Relaxed structures: BaSrAu4Ag2Zn4

Hydrostatic pressure was applied to BaSrAu4Ag2Zn4. The atoms and the lattice relaxed at each pressure.

BaSrAu4Ag2Zn4 (C2/m), at 1.5 GPa, relaxed in r2SCAN:
{"group": "C2/m", "cell": {"a": 16.364, "b": 4.491, "c": 7.763, "beta": 118.26}, "sites": [["Ag", "4i", 0.2486, 0.5, 0.7492], ["Au", "4i", 0.1456, 0, 0.8099], ["Au", "4i", 0.1492, 0.5, 0.3173], ["Ba", "2a", 0, 0, 0], ["Sr", "2d", 0, 0.5, 0.5], ["Zn", "4i", 0.1644, 0, 0.4976], ["Zn", "4i", 0.1684, 0.5, 0.0009]]}

BaSrAu4Ag2Zn4 (C2/m), at 1.5 GPa, relaxed in PBEsol:
{"group": "C2/m", "cell": {"a": 16.1, "b": 4.458, "c": 7.715, "beta": 118.62}, "sites": [["Ag", "4i", 0.2482, 0.5, 0.7487], ["Au", "4i", 0.1453, 0, 0.8102], ["Au", "4i", 0.1492, 0.5, 0.3168], ["Ba", "2a", 0, 0, 0], ["Sr", "2d", 0, 0.5, 0.5], ["Zn", "4i", 0.1627, 0, 0.4963], ["Zn", "4i", 0.167, 0.5, 0.9997]]}

BaSrAu4Ag2Zn4 (C2/m), at 1.5 GPa, relaxed in HSE06:
{"group": "C2/m", "cell": {"a": 16.365, "b": 4.54, "c": 7.863, "beta": 118.69}, "sites": [["Ag", "4i", 0.2481, 0.5, 0.748], ["Au", "4i", 0.1454, 0, 0.4807], ["Au", "4i", 0.1489, 0.5, 0.9809], ["Ba", "2a", 0, 0, 0], ["Sr", "2d", 0, 0.5, 0.5], ["Zn", "4i", 0.164, 0, 0.8305], ["Zn", "4i", 0.1681, 0.5, 0.3349]]}

BaSrAu4Ag2Zn4 (C2/m), at 3 GPa, relaxed in r2SCAN:
{"group": "C2/m", "cell": {"a": 16.2, "b": 4.471, "c": 7.736, "beta": 118.48}, "sites": [["Ag", "4i", 0.2485, 0.5, 0.7491], ["Au", "4i", 0.1449, 0, 0.8093], ["Au", "4i", 0.1488, 0.5, 0.3168], ["Ba", "2a", 0, 0, 0], ["Sr", "2d", 0, 0.5, 0.5], ["Zn", "4i", 0.1633, 0, 0.4968], ["Zn", "4i", 0.1676, 0.5, 0.0002]]}

BaSrAu4Ag2Zn4 (C2/m), at 3 GPa, relaxed in PBEsol:
{"group": "C2/m", "cell": {"a": 15.94, "b": 4.44, "c": 7.691, "beta": 118.84}, "sites": [["Ag", "4i", 0.2481, 0.5, 0.7487], ["Au", "4i", 0.1445, 0, 0.8094], ["Au", "4i", 0.1487, 0.5, 0.3163], ["Ba", "2a", 0, 0, 0], ["Sr", "2d", 0, 0.5, 0.5], ["Zn", "4i", 0.1615, 0, 0.4953], ["Zn", "4i", 0.1662, 0.5, 0.9989]]}

BaSrAu4Ag2Zn4 (C2/m), at 3 GPa, relaxed in HSE06:
{"group": "C2/m", "cell": {"a": 16.185, "b": 4.517, "c": 7.829, "beta": 118.88}, "sites": [["Ag", "4i", 0.248, 0.5, 0.7479], ["Au", "4i", 0.1446, 0, 0.4799], ["Au", "4i", 0.1484, 0.5, 0.9804], ["Ba", "2a", 0, 0, 0], ["Sr", "2d", 0, 0.5, 0.5], ["Zn", "4i", 0.1628, 0, 0.8291], ["Zn", "4i", 0.1671, 0.5, 0.3339]]}

BaSrAu4Ag2Zn4 (C2/m), at 6 GPa, relaxed in r2SCAN:
{"group": "C2/m", "cell": {"a": 15.914, "b": 4.436, "c": 7.688, "beta": 118.88}, "sites": [["Ag", "4i", 0.2482, 0.5, 0.7489], ["Au", "4i", 0.1436, 0, 0.8082], ["Au", "4i", 0.1479, 0.5, 0.316], ["Ba", "2a", 0, 0, 0], ["Sr", "2d", 0, 0.5, 0.5], ["Zn", "4i", 0.1614, 0, 0.4953], ["Zn", "4i", 0.1661, 0.5, 0.9989]]}

BaSrAu4Ag2Zn4 (C2/m), at 6 GPa, relaxed in PBEsol:
{"group": "C2/m", "cell": {"a": 15.656, "b": 4.409, "c": 7.647, "beta": 119.22}, "sites": [["Ag", "4i", 0.2479, 0.5, 0.7473], ["Au", "4i", 0.1431, 0, 0.4781], ["Au", "4i", 0.1478, 0.5, 0.9801], ["Ba", "2a", 0, 0, 0], ["Sr", "2d", 0, 0.5, 0.5], ["Zn", "4i", 0.1594, 0, 0.8253], ["Zn", "4i", 0.1645, 0.5, 0.3316]]}

BaSrAu4Ag2Zn4 (C2/m), at 6 GPa, relaxed in HSE06:
{"group": "C2/m", "cell": {"a": 15.877, "b": 4.478, "c": 7.77, "beta": 119.22}, "sites": [["Ag", "4i", 0.2478, 0.5, 0.7476], ["Au", "4i", 0.1433, 0, 0.4785], ["Au", "4i", 0.1475, 0.5, 0.9795], ["Ba", "2a", 0, 0, 0], ["Sr", "2d", 0, 0.5, 0.5], ["Zn", "4i", 0.1607, 0, 0.8266], ["Zn", "4i", 0.1654, 0.5, 0.3322]]}
